Computed properties of MgCdTaPd9 (I4/mmm)

MgCdTaPd9 was modelled from Mg2TaPd9 (P4/mmm) by replacing 50% of the Mg by Cd in an ordered pattern.

Our DFT code relaxed the cell in r2SCAN, with our DFT code's soft PAW datasets, plane waves to 500 eV, Gaussian smearing of 0.1 eV. That geometry also served for the hybrid HSE06 (our DFT code). A copy was also relaxed with PBEsol (our DFT code) and the machine-learned potential MACE-MPA-0.

Computing times, on virtual CPUs of a shared AMD EPYC server
Method | k-points | One run
r2SCAN (our DFT code) | 6×6×6 | 2.1 min on 2 CPUs
r2SCAN (VASP) | 6×6×6 | not given
PBEsol (our DFT code) | 6×6×6 | 87 s on 2 CPUs
r2SCAN+D3(BJ)-ATM (our DFT code) | 6×6×6 | 92 s on 2 CPUs
HSE06 (our DFT code) | 6×6×6 | 93 s on 16 CPUs
MACE-MPA-0 | n/a | under 1 s on 1 CPU
One run is the wall time to compute the 24-atom cell from scratch, at fixed geometry with those k-points, plus any analysis of its bands, orbitals and charges, which differs between methods.

HSE06 tends to make a metal's bands too wide and its moments too large, so a GGA is often nearer to measurement. The density of states is a broadened average over interpolated bands, and can be 20% or more from the value at the Fermi level itself.

data_MgCdTaPd9
_symmetry_space_group_name_H-M 'I4/mmm'
_symmetry_Int_Tables_number 139
_cell_length_a 5.571
_cell_length_b 5.571
_cell_length_c 23.92
_cell_angle_alpha 90
_cell_angle_beta 90
_cell_angle_gamma 90
loop_
_atom_site_label
_atom_site_fract_x
_atom_site_fract_y
_atom_site_fract_z
Cd1 0 0 0.1671
Mg1 0 0 0.3322
Pd1 0 0.5 0
Pd2 0.25 0.25 0.25
Pd3 0 0.5 0.1638
Pd4 0.2507 0.2507 0.0792
Ta1 0 0 0
Ta2 0 0 0.5

At 0 K, MACE-MPA-0 finds no imaginary vibration at the zone centre.

Property | Method and value
Formation energy (eV/atom) | r2SCAN gives −0.456, PBEsol gives −0.451, MACE-MPA-0 gives −0.449
Volume per atom (Å³) | r2SCAN gives 15.47, PBEsol gives 15.14, MACE-MPA-0 gives 16.00
Bulk modulus (GPa) | MACE-MPA-0 gives 143
Density of states within 0.4 eV of E_F (states/eV per atom) | r2SCAN gives 0.65, HSE06 gives 0.43, PBEsol gives 0.71

It has no band gap in r2SCAN, and the states at the Fermi level are mainly Pd d. It has none in HSE06 either.